Relaxed structures: Fe3Pt3Pd2Ni4

Shear strain was applied to Fe3Pt3Pd2Ni4 between [010] and [100]. The strain is the decrease of the right angle between them, in hundredths of a radian. Indices refer to the conventional cell of the ordered crystal (Pmm2). On the tetragonal axes of the simpler crystal in which Ni and Pd aren't told apart, [010] is of the type <100> and [100] is of the type <100>. Only the atoms relaxed in the strained cells.

Fe3Pt3Pd2Ni4 (Pmm2), +1.12% shear strain between [010] and [100], spin-polarized, relaxed in PBE (VASP):
{"group": "P2", "cell": {"a": 3.758, "b": 11.19, "c": 3.781, "beta": 90.64}, "sites": [["Fe", "1a", 0, 0.0103, 0], ["Fe", "1a", 0, 0.3146, 0], ["Fe", "1a", 0, 0.6761, 0], ["Ni", "1b", 0, 0.1549, 0.5], ["Ni", "1b", 0, 0.849, 0.5], ["Ni", "1c", 0.5, 0.1552, 0], ["Ni", "1d", 0.5, 0.0088, 0.5], ["Pd", "1c", 0.5, 0.4948, 0], ["Pd", "1d", 0.5, 0.3136, 0.5], ["Pt", "1b", 0, 0.4946, 0.5], ["Pt", "1c", 0.5, 0.8513, 0], ["Pt", "1d", 0.5, 0.6768, 0.5]]}

Fe3Pt3Pd2Ni4 (Pmm2), +2.25% shear strain between [010] and [100], spin-polarized, relaxed in PBE (VASP):
{"group": "P2", "cell": {"a": 3.759, "b": 11.19, "c": 3.781, "beta": 91.29}, "sites": [["Fe", "1a", 0, 0.0103, 0], ["Fe", "1a", 0, 0.3146, 0], ["Fe", "1a", 0, 0.6761, 0], ["Ni", "1b", 0, 0.1549, 0.5], ["Ni", "1b", 0, 0.849, 0.5], ["Ni", "1c", 0.5, 0.1552, 0], ["Ni", "1d", 0.5, 0.0088, 0.5], ["Pd", "1c", 0.5, 0.4948, 0], ["Pd", "1d", 0.5, 0.3136, 0.5], ["Pt", "1b", 0, 0.4946, 0.5], ["Pt", "1c", 0.5, 0.8513, 0], ["Pt", "1d", 0.5, 0.6768, 0.5]]}

Fe3Pt3Pd2Ni4 (Pmm2), +3.38% shear strain between [010] and [100], spin-polarized, relaxed in PBE (VASP):
{"group": "P2", "cell": {"a": 3.759, "b": 11.19, "c": 3.782, "beta": 91.94}, "sites": [["Fe", "1a", 0, 0.0103, 0], ["Fe", "1a", 0, 0.3146, 0], ["Fe", "1a", 0, 0.6761, 0], ["Ni", "1b", 0, 0.1549, 0.5], ["Ni", "1b", 0, 0.849, 0.5], ["Ni", "1c", 0.5, 0.1552, 0], ["Ni", "1d", 0.5, 0.0089, 0.5], ["Pd", "1c", 0.5, 0.4948, 0], ["Pd", "1d", 0.5, 0.3135, 0.5], ["Pt", "1b", 0, 0.4946, 0.5], ["Pt", "1c", 0.5, 0.8513, 0], ["Pt", "1d", 0.5, 0.6768, 0.5]]}
